Relaxed structures: LiO8

Hydrostatic pressure was applied to LiO8. The atoms and the lattice relaxed at each pressure.

LiO8 (Cm), relaxed in r2SCAN (our DFT code):
{"group": "Cm", "cell": {"a": 7.933, "b": 5.932, "c": 4.941, "beta": 127.05}, "sites": [["Li", "2a", 0.4965, 0.5, 0.9788], ["O", "2a", 0.0548, 0, 0.6284], ["O", "2a", 0.3501, 0, 0.3262], ["O", "2a", 0.4293, 0.5, 0.3155], ["O", "2a", 0.4574, 0, 0.6324], ["O", "4b", 0.1573, 0.268, 0.3187], ["O", "4b", 0.2716, 0.2581, 0.6299]]}

LiO8 (Cm), relaxed in PBEsol (our DFT code):
{"group": "Cm", "cell": {"a": 7.879, "b": 5.976, "c": 4.966, "beta": 126.37}, "sites": [["Li", "2a", 0.4965, 0.5, 0.9788], ["O", "2a", 0.056, 0, 0.6273], ["O", "2a", 0.3493, 0, 0.3277], ["O", "2a", 0.4312, 0.5, 0.3182], ["O", "2a", 0.4539, 0, 0.6304], ["O", "4b", 0.1587, 0.2671, 0.3204], ["O", "4b", 0.2707, 0.2566, 0.6278]]}

LiO8 (Cm), relaxed in LDA (VASP):
{"group": "Cm", "cell": {"a": 7.624, "b": 5.725, "c": 4.882, "beta": 127.64}, "sites": [["Li", "2a", 0.499, 0.5, 0.0191], ["O", "2a", 0.0339, 0.5, 0.3634], ["O", "2a", 0.0728, 0, 0.6881], ["O", "2a", 0.1497, 0.5, 0.6803], ["O", "2a", 0.4383, 0.5, 0.3673], ["O", "4b", 0.2285, 0.2365, 0.3659], ["O", "4b", 0.3517, 0.2243, 0.6857]]}

LiO8 (Cm), relaxed in BEEF-vdW (VASP):
{"group": "Cm", "cell": {"a": 8.284, "b": 6.243, "c": 5.015, "beta": 126.9}, "sites": [["Li", "2a", 0.4998, 0.5, 0.9769], ["O", "2a", 0.0494, 0.5, 0.7359], ["O", "2a", 0.0639, 0, 0.4399], ["O", "2a", 0.1541, 0.5, 0.6355], ["O", "2a", 0.4414, 0.5, 0.5111], ["O", "4b", 0.2303, 0.2446, 0.092], ["O", "4b", 0.3424, 0.2364, 0.0017]]}

LiO8 (Cm), relaxed in r2SCAN+D3(BJ) (our DFT code):
{"group": "Cm", "cell": {"a": 7.881, "b": 5.9, "c": 4.913, "beta": 127.15}, "sites": [["Li", "2a", 0.4968, 0.5, 0.9795], ["O", "2a", 0.0541, 0, 0.6289], ["O", "2a", 0.3513, 0, 0.3256], ["O", "2a", 0.4273, 0.5, 0.314], ["O", "2a", 0.4594, 0, 0.6339], ["O", "4b", 0.1565, 0.2691, 0.3176], ["O", "4b", 0.272, 0.2589, 0.6308]]}

LiO8 (Cm), relaxed in rev-vdW-DF2 (CP2K):
{"group": "Cm", "cell": {"a": 7.999, "b": 6.033, "c": 4.971, "beta": 127.23}, "sites": [["Li", "2a", 0.4931, 0.5, 0.9749], ["O", "2a", 0.0583, 0, 0.6314], ["O", "2a", 0.3529, 0, 0.3251], ["O", "2a", 0.4248, 0.5, 0.3116], ["O", "2a", 0.4601, 0, 0.639], ["O", "4b", 0.1567, 0.2693, 0.3148], ["O", "4b", 0.2717, 0.2545, 0.6334]]}

LiO8 (Cm), at 1.5 GPa, relaxed in r2SCAN (our DFT code) (doubtful: two programs disagree under PBEsol):
{"group": "Cm", "cell": {"a": 7.872, "b": 5.819, "c": 4.9, "beta": 127.54}, "sites": [["Li", "2a", 0.4994, 0.5, 0.9799], ["O", "2a", 0.0566, 0, 0.6295], ["O", "2a", 0.3511, 0, 0.3242], ["O", "2a", 0.4282, 0.5, 0.3124], ["O", "2a", 0.4613, 0, 0.6352], ["O", "4b", 0.1536, 0.2717, 0.3166], ["O", "4b", 0.271, 0.261, 0.6321]]}

LiO8 (Cm), at 1.5 GPa, relaxed in PBEsol (our DFT code) (doubtful: two programs disagree under PBEsol):
{"group": "Cm", "cell": {"a": 7.807, "b": 5.837, "c": 4.93, "beta": 127.1}, "sites": [["Li", "2a", 0.4995, 0.5, 0.9795], ["O", "2a", 0.0594, 0, 0.6291], ["O", "2a", 0.3495, 0, 0.3243], ["O", "2a", 0.4308, 0.5, 0.3155], ["O", "2a", 0.459, 0, 0.6325], ["O", "4b", 0.1536, 0.2721, 0.3183], ["O", "4b", 0.2703, 0.2606, 0.6305]]}

LiO8 (Cm), at 1.5 GPa, relaxed in BEEF-vdW (VASP):
{"group": "Cm", "cell": {"a": 8.141, "b": 6.122, "c": 4.965, "beta": 127.31}, "sites": [["Li", "2a", 0.0012, 0, 0.9777], ["O", "2a", 0.0435, 0.5, 0.7276], ["O", "2a", 0.0688, 0, 0.4469], ["O", "2a", 0.1513, 0.5, 0.6291], ["O", "2a", 0.4424, 0.5, 0.5144], ["O", "4b", 0.2292, 0.2421, 0.0922], ["O", "4b", 0.3442, 0.2333, 0.0034]]}

LiO8 (Cm), at 1.5 GPa, relaxed in r2SCAN+D3(BJ) (our DFT code):
{"group": "Cm", "cell": {"a": 7.823, "b": 5.798, "c": 4.875, "beta": 127.62}, "sites": [["Li", "2a", 0.4994, 0.5, 0.9805], ["O", "2a", 0.0561, 0, 0.6299], ["O", "2a", 0.3521, 0, 0.3237], ["O", "2a", 0.4265, 0.5, 0.3111], ["O", "2a", 0.4632, 0, 0.6366], ["O", "4b", 0.1531, 0.2724, 0.3155], ["O", "4b", 0.2713, 0.2616, 0.6329]]}

LiO8 (Cm), at 1.5 GPa, relaxed in HSE06 (our DFT code) (doubtful: it relaxed to a cell whose proportions differ from the given one's by over 8%):
{"group": "Cm", "cell": {"a": 7.631, "b": 6.14, "c": 4.861, "beta": 125.88}, "sites": [["Li", "2a", 0.4807, 0.5, 0.98], ["O", "2a", 0.0329, 0, 0.6252], ["O", "2a", 0.3589, 0, 0.3317], ["O", "2a", 0.4077, 0.5, 0.3158], ["O", "2a", 0.4619, 0, 0.633], ["O", "4b", 0.1707, 0.2548, 0.3194], ["O", "4b", 0.2812, 0.2465, 0.627]]}

LiO8 (Cm), at 1.5 GPa, relaxed in rev-vdW-DF2 (CP2K):
{"group": "Cm", "cell": {"a": 7.912, "b": 5.914, "c": 4.932, "beta": 127.64}, "sites": [["Li", "2a", 0.4964, 0.5, 0.9778], ["O", "2a", 0.0597, 0, 0.6332], ["O", "2a", 0.3529, 0, 0.3194], ["O", "2a", 0.4238, 0.5, 0.3096], ["O", "2a", 0.4644, 0, 0.638], ["O", "4b", 0.1525, 0.2733, 0.3139], ["O", "4b", 0.2719, 0.2571, 0.6364]]}

LiO8 (Cm), at 3 GPa, relaxed in r2SCAN (our DFT code) (doubtful: two programs disagree under PBEsol):
{"group": "Cm", "cell": {"a": 7.808, "b": 5.743, "c": 4.863, "beta": 127.89}, "sites": [["Li", "2a", 0.0015, 0, 0.9808], ["O", "2a", 0.0574, 0, 0.6303], ["O", "2a", 0.3523, 0, 0.3227], ["O", "2a", 0.4267, 0.5, 0.3098], ["O", "2a", 0.465, 0, 0.6377], ["O", "4b", 0.151, 0.2741, 0.3148], ["O", "4b", 0.2706, 0.2628, 0.6339]]}

LiO8 (Cm), at 3 GPa, relaxed in PBEsol (our DFT code) (doubtful: two programs disagree under PBEsol):
{"group": "Cm", "cell": {"a": 7.732, "b": 5.758, "c": 4.89, "beta": 127.54}, "sites": [["Li", "2a", 0.0014, 0, 0.9808], ["O", "2a", 0.0599, 0, 0.63], ["O", "2a", 0.351, 0, 0.3228], ["O", "2a", 0.4285, 0.5, 0.3125], ["O", "2a", 0.4634, 0, 0.6354], ["O", "4b", 0.1507, 0.2746, 0.3161], ["O", "4b", 0.2702, 0.2626, 0.6324]]}

LiO8 (Cm), at 3 GPa, relaxed in BEEF-vdW (VASP):
{"group": "Cm", "cell": {"a": 8.036, "b": 6.018, "c": 4.918, "beta": 127.48}, "sites": [["Li", "2a", 0.0008, 0, 0.9789], ["O", "2a", 0.0396, 0.5, 0.7211], ["O", "2a", 0.0722, 0, 0.4516], ["O", "2a", 0.1495, 0.5, 0.6234], ["O", "2a", 0.4432, 0.5, 0.517], ["O", "4b", 0.2288, 0.2404, 0.0928], ["O", "4b", 0.3456, 0.2307, 0.0046]]}

LiO8 (Cm), at 3 GPa, relaxed in r2SCAN+D3(BJ) (our DFT code):
{"group": "Cm", "cell": {"a": 7.776, "b": 5.719, "c": 4.84, "beta": 127.93}, "sites": [["Li", "2a", 0.0015, 0, 0.9813], ["O", "2a", 0.0569, 0, 0.6307], ["O", "2a", 0.353, 0, 0.3221], ["O", "2a", 0.4255, 0.5, 0.3087], ["O", "2a", 0.4662, 0, 0.6386], ["O", "4b", 0.1506, 0.2748, 0.314], ["O", "4b", 0.2708, 0.2634, 0.6346]]}

LiO8 (Cm), at 3 GPa, relaxed in HSE06 (our DFT code) (doubtful: it relaxed to a cell whose proportions differ from the given one's by over 8%):
{"group": "Cm", "cell": {"a": 7.579, "b": 6.044, "c": 4.821, "beta": 126.36}, "sites": [["Li", "2a", 0.4815, 0.5, 0.9778], ["O", "2a", 0.0383, 0, 0.6278], ["O", "2a", 0.3581, 0, 0.3303], ["O", "2a", 0.4101, 0.5, 0.3143], ["O", "2a", 0.4636, 0, 0.6357], ["O", "4b", 0.1669, 0.2569, 0.3173], ["O", "4b", 0.2802, 0.2483, 0.6291]]}

LiO8 (Cm), at 3 GPa, relaxed in rev-vdW-DF2 (CP2K):
{"group": "Cm", "cell": {"a": 7.853, "b": 5.817, "c": 4.91, "beta": 128.18}, "sites": [["Li", "2a", 0.0007, 0, 0.9798], ["O", "2a", 0.0615, 0, 0.6334], ["O", "2a", 0.3531, 0, 0.3178], ["O", "2a", 0.4232, 0.5, 0.3065], ["O", "2a", 0.468, 0, 0.6404], ["O", "4b", 0.1483, 0.2773, 0.3122], ["O", "4b", 0.2714, 0.2608, 0.6382]]}

LiO8 (Cm), at 6 GPa, relaxed in r2SCAN (our DFT code):
{"group": "Cm", "cell": {"a": 7.715, "b": 5.627, "c": 4.798, "beta": 128.32}, "sites": [["Li", "2a", 0.4955, 0.5, 0.0177], ["O", "2a", 0.0296, 0.5, 0.3584], ["O", "2a", 0.0756, 0, 0.6946], ["O", "2a", 0.1458, 0.5, 0.6798], ["O", "2a", 0.4417, 0.5, 0.3686], ["O", "4b", 0.2302, 0.2346, 0.3632], ["O", "4b", 0.3528, 0.2226, 0.688]]}

LiO8 (Cm), at 6 GPa, relaxed in PBEsol (our DFT code):
{"group": "Cm", "cell": {"a": 7.632, "b": 5.636, "c": 4.815, "beta": 128.04}, "sites": [["Li", "2a", 0.4958, 0.5, 0.0178], ["O", "2a", 0.0305, 0.5, 0.3599], ["O", "2a", 0.0749, 0, 0.6924], ["O", "2a", 0.1466, 0.5, 0.6798], ["O", "2a", 0.4397, 0.5, 0.3684], ["O", "4b", 0.2302, 0.2348, 0.3643], ["O", "4b", 0.3531, 0.222, 0.6872]]}

LiO8 (Cm), at 6 GPa, relaxed in LDA (VASP):
{"group": "Cm", "cell": {"a": 7.469, "b": 5.52, "c": 4.739, "beta": 128.47}, "sites": [["Li", "2a", 0.4935, 0.5, 0.0161], ["O", "2a", 0.0232, 0.5, 0.3539], ["O", "2a", 0.0789, 0, 0.698], ["O", "2a", 0.1452, 0.5, 0.6843], ["O", "2a", 0.4382, 0.5, 0.3649], ["O", "4b", 0.2296, 0.2323, 0.36], ["O", "4b", 0.358, 0.2191, 0.6921]]}

LiO8 (Cm), at 6 GPa, relaxed in BEEF-vdW (VASP):
{"group": "Cm", "cell": {"a": 7.877, "b": 5.853, "c": 4.849, "beta": 127.63}, "sites": [["Li", "2a", 0.4996, 0.5, 0.98], ["O", "2a", 0.0338, 0.5, 0.7114], ["O", "2a", 0.0759, 0, 0.456], ["O", "2a", 0.1474, 0.5, 0.6154], ["O", "2a", 0.443, 0.5, 0.5185], ["O", "4b", 0.2286, 0.2372, 0.095], ["O", "4b", 0.3486, 0.226, 0.0078]]}

LiO8 (Cm), at 6 GPa, relaxed in r2SCAN+D3(BJ) (our DFT code):
{"group": "Cm", "cell": {"a": 7.694, "b": 5.601, "c": 4.777, "beta": 128.34}, "sites": [["Li", "2a", 0.4954, 0.5, 0.017], ["O", "2a", 0.0284, 0.5, 0.3576], ["O", "2a", 0.0768, 0, 0.6957], ["O", "2a", 0.1451, 0.5, 0.6803], ["O", "2a", 0.4423, 0.5, 0.3683], ["O", "4b", 0.2301, 0.2345, 0.3625], ["O", "4b", 0.353, 0.2223, 0.6887]]}

LiO8 (Cm), at 6 GPa, relaxed in HSE06 (our DFT code):
{"group": "Cm", "cell": {"a": 7.497, "b": 5.897, "c": 4.75, "beta": 126.91}, "sites": [["Li", "2a", 0.4832, 0.5, 0.9778], ["O", "2a", 0.0418, 0, 0.6301], ["O", "2a", 0.3582, 0, 0.3274], ["O", "2a", 0.4101, 0.5, 0.3103], ["O", "2a", 0.4668, 0, 0.6395], ["O", "4b", 0.1631, 0.2603, 0.3141], ["O", "4b", 0.2799, 0.2505, 0.6326]]}

LiO8 (Cm), at 6 GPa, relaxed in rev-vdW-DF2 (CP2K):
{"group": "Cm", "cell": {"a": 7.761, "b": 5.696, "c": 4.831, "beta": 128.48}, "sites": [["Li", "2a", 0.4961, 0.5, 0.0187], ["O", "2a", 0.027, 0.5, 0.3542], ["O", "2a", 0.0797, 0, 0.6993], ["O", "2a", 0.145, 0.5, 0.6835], ["O", "2a", 0.439, 0.5, 0.3662], ["O", "4b", 0.2294, 0.237, 0.3588], ["O", "4b", 0.3543, 0.2203, 0.6909]]}
